Crystal record: Al2CoSn (P63/mmc)

Al2CoSn was built from Mg2CoSn (P63/mmc) by replacing Mg by Al.

PBEsol: plane-wave DFT (VASP), gave the structure
SevenNet-l3i5: machine-learned potential, relaxed for itself
r2SCAN: meta-GGA DFT (VASP), relaxed for itself

Computing times, on virtual CPUs of a shared Intel Xeon server
Method | k-points | One run
PBEsol (VASP) | 10×10×5 | not given
r2SCAN (VASP) | 10×10×5 | not given
MS-PBEl (VASP) | 10×10×5 | not given
SevenNet-l3i5 | n/a | under 1 s on 1 CPU
PBEsol+DMFT (w2dynamics) | 10×10×6 | 4.5 min on 8 CPUs
One run is the wall time to compute the 8-atom cell from scratch, at fixed geometry with those k-points, plus any analysis of its bands, orbitals and charges, which differs between methods. DMFT's k-points and times are for primitive cells, which can have fewer atoms, and one run covers its bands and all the iterations of its loop.

A machine-learned potential finds that this structure, once disturbed, distorts and gains at least 170 meV per atom. The properties listed below are for a state with no moment on Co. The density of states is a broadened average over interpolated bands, and can be 20% or more from the value at the Fermi level itself.

The crystal is hexagonal, P63/mmc (No. 194), with a = 4.422 Å, c = 7.462 Å. Its sites are Al 4f (2/3, 1/3, 0.070); Co 2c (1/3, 2/3, 1/4); Sn 2b (0, 0, 1/4).

At 0 K, SevenNet-l3i5 finds it unstable against strain.

Property | PBEsol | SevenNet-l3i5 | r2SCAN
Formation energy (eV/atom) | −0.121 | −0.157 | 0.007
Volume per atom (Å³) | 15.79 | 16.27 | 15.80
Density of states at E_F (states/eV per atom) | 0.54 | n/a | 0.51

It has no band gap in PBEsol, and the states at the Fermi level are mainly Co d. Dynamical mean-field theory (PBEsol+DMFT in w2dynamics; U = 7.3 eV and J = 0.88 eV on Co d) describes the paramagnet at 600 K. Such results depend on U and J. The paramagnet is a Fermi liquid. It has a mass enhancement of 1.2 and no large unscreened d moment.